Ru2RhNi2Co5 (R-3m)

This crystal was derived from Ru2RhNi2Al5 (R-3m; itself made from RuAl by substitution) by replacing Al by Co.

Method
The geometry is from r2SCAN (VASP, 450 eV cutoff) under symmetry constraints. Single-point runs followed with r2SCAN-L (VASP). Values from PBEsol (VASP) and the machine-learned potential SevenNet-l3i5 follow a separate relaxation.

Computing times, on virtual CPUs of a shared Intel Xeon server
Method | k-points | One run
r2SCAN (VASP) | 9×9×9 | 6.4 min on 16 CPUs
PBEsol (VASP) | 9×9×9 | 3.7 min on 8 CPUs
r2SCAN-L (VASP) | 9×9×9 | 7.7 min on 8 CPUs
SevenNet-l3i5 | n/a | under 1 s on 1 CPU
One run is the wall time to compute the 10-atom cell from scratch, at fixed geometry with those k-points, plus any analysis of its bands, orbitals and charges, which differs between methods.

A machine-learned potential finds that this structure, once disturbed, distorts and gains at least 142 meV per atom. r2SCAN tends to overstate a metal's moments. r2SCAN-L is an orbital-free form of r2SCAN, which takes the density's Laplacian in place of the kinetic energy density. The density of states is a broadened average over interpolated bands, and can be 20% or more from the value at the Fermi level itself. The spins were started parallel, and another order may lie lower.

Structure
The crystal is trigonal (R-3m). Its primitive cell in extended XYZ format, in Å:
10
Lattice="2.0543 3.5581 0 -2.0543 3.5581 0 0 -2.3721 8.37" pbc="T T T"
Co 0 0 5.048
Co 0 4.744 3.322
Co 0 2.372 1.583
Co 0 0 0
Co 0 2.372 6.787
Ni 0 4.744 0.816
Ni 0 0 7.554
Ru 0 4.744 5.91
Ru 0 0 2.46
Rh 0 2.372 4.185

Properties
Formation energy (eV/atom): r2SCAN gives 0.107, PBEsol gives 0.262, SevenNet-l3i5 gives 0.128
Spin moment per atom (μB): r2SCAN gives 1.63, PBEsol gives 0.95, r2SCAN-L gives 1.54
Volume per atom (Å³): r2SCAN gives 12.24, PBEsol gives 11.52, SevenNet-l3i5 gives 11.85
Density of states at E_F (states/eV per atom): r2SCAN gives 0.86, PBEsol gives 1.62, r2SCAN-L gives 1.25

It has no band gap in r2SCAN, and the states at the Fermi level are mainly Co d and Ni d.

Stability
At 0 K, SevenNet-l3i5 finds almost no stiffness against one strain. In r2SCAN it is unstable against its elements.